Crystal record: CsMnAs3O9 (R3)

The starting structure is that of KNiP3O9 (R3), with Ni replaced by Mn, K replaced by Cs, and P replaced by As.

Method
VASP relaxed the atoms and the lattice in PBE+U, with PBE PAW potentials (O, Mn_pv, As, Cs_sv), a 520 eV cutoff, Gaussian smearing of 0.05 eV, U = 3.9 eV on Mn d and 3×3×3 k-points along the computed cell's own vectors. r2SCAN was run once at that geometry, with no U, from the same starting spins. The spins are collinear and spin–orbit coupling is left out, so no moment has an orbital part. An atom's moment is the part within a sphere round it, so the atoms' moments needn't add up to the cell's. In a test, such moments on V to Ni lay typically 0.2 to 0.4 μB from measured ordered moments. In a test, a search of spin orders like the one below ended with antiparallel spins for three in four known antiferromagnets, and with parallel ones for seven in eight ferromagnets.

Computing times, on virtual CPUs of a shared server
Method | k-points | Work | Runs | Total CPU time
PBE+U (VASP) | 3×3×3 | 1 cell of 28 atoms, relaxed | 8 | 3 h
r2SCAN (VASP) | 3×3×3 | 1 cell of 28 atoms, fixed geometry | 1 | 37 min
A total includes any relaxation, mostly from another method's geometry, and further runs for band edges, spin states, other properties or references, whose cells and meshes can differ.

The PBE+U formation energy is against the pure elements, each relaxed by the same method but with no U on Mn. It includes the fitted corrections of Wang et al. (2021) that the Materials Project uses: −0.687 eV for each O and −1.668 eV for each Mn. In a test on known compounds, such values lay typically 0.05 eV per atom from measured enthalpies, and over 0.18 in one case of ten. It doesn't show whether the crystal is stable against other compounds.

Results
Property | Method and value
Net spin moment of the 28-atom cell | PBE+U gives 0.00 μB, r2SCAN gives 0.00 μB
Formation energy | PBE+U gives −1.863 eV/atom
Volume | PBE+U gives 19.96 Å³ per atom

In PBE+U the state given has antiparallel spins that cancel, and a gap at the computed k-points. Its spins started with sizes of 5 μB on Mn. The cell was doubled to hold this order. The crystal was first relaxed from a start with parallel spins, and two other patterns of signs were then tried at that geometry. The lower lay 4 meV per atom of Mn below the first state, so it was relaxed in its turn and is the one given. The first had parallel spins, with a net moment of 10.00 μB for this cell. So small a difference leaves the true order open. The relaxation kept the symmetry of the atoms and their starting spins. Any distortions of under 0.02 Å were then averaged out.

Structure
The crystal is trigonal (R3). Its 28-atom cell in POSCAR format:
CsMnAs3O9
1.0
0 6.3944 5.2621
5.5377 -3.1972 5.2621
5.5377 3.1972 -5.2621
O Mn As Cs
18 2 6 2
Direct
0.3096 0.3406 0.4002
0.3406 0.5998 0.6904
0.5998 0.3096 0.6594
0.2811 0.0142 0.4
0.0142 0.6 0.7189
0.6 0.2811 0.9858
0.1851 0.1605 0.0999
0.1605 0.9001 0.8149
0.9001 0.1851 0.8395
0.8096 0.8406 0.9002
0.8406 0.0998 0.1904
0.0998 0.8096 0.1594
0.7811 0.5142 0.9
0.5142 0.1 0.2189
0.1 0.7811 0.4858
0.6851 0.6605 0.5999
0.6605 0.4001 0.3149
0.4001 0.6851 0.3395
0.9986 0.9986 0.0014
0.4986 0.4986 0.5014
0.8098 0.6702 0.7724
0.6702 0.2276 0.1902
0.2276 0.8098 0.3298
0.3098 0.1702 0.2724
0.1702 0.7276 0.6902
0.7276 0.3098 0.8298
0.2456 0.2456 0.7544
0.7456 0.7456 0.2544

Spin moments in μB, in the same order of atoms:
PBE+U: 0.00 0.00 0.00 0.00 0.00 0.00 0.00 0.00 0.00 0.00 0.00 0.00 0.00 0.00 0.00 0.00 0.00 0.00 4.62 −4.62 0.00 0.00 0.00 0.00 0.00 0.00 0.00 0.00
r2SCAN: −0.01 −0.01 −0.01 −0.01 −0.01 −0.01 0.01 0.01 0.01 0.01 0.01 0.01 0.01 0.01 0.01 −0.01 −0.01 −0.01 4.54 −4.54 0.00 0.00 0.00 0.00 0.00 0.00 0.00 0.00